Relaxed structures: BiSbSeTe2

Sheets with different numbers of (100) layers were taken from layered BiSbSeTe2, stacked as in the bulk. Indices refer to the conventional cell of the ordered crystal (C2/m). On the hexagonal axes of the simpler crystal in which Sb and Bi aren't told apart, (100) is of the type {0001}. Each sheet stands free in vacuum, and its atoms and in-plane lattice relaxed.

A sheet of BiSbSeTe2 (C2/m), 2 layers, relaxed in PBE+D3(BJ) (Quantum ESPRESSO):
20
Lattice="7.3261 0 0 0 4.2227 0 0 0 30.0019" pbc="T T F"
Te 2.395 0 6.468
Te 6.158 2.111 6.479
Sb 0.015 0 8.201
Bi 3.663 2.111 8.269
Se 1.189 2.111 10.031
Se 4.923 0 10.076
Bi 2.448 0 11.829
Sb 6.092 2.111 11.901
Te 7.289 0 13.622
Te 3.704 2.111 13.652
Te 1.188 2.111 16.35
Te 4.93 0 16.379
Sb 6.126 2.111 18.101
Bi 2.445 0 18.173
Se 7.296 0 19.926
Se 3.704 2.111 19.971
Bi 1.229 2.111 21.733
Sb 4.877 0 21.801
Te 2.497 0 23.534
Te 6.06 2.111 23.523
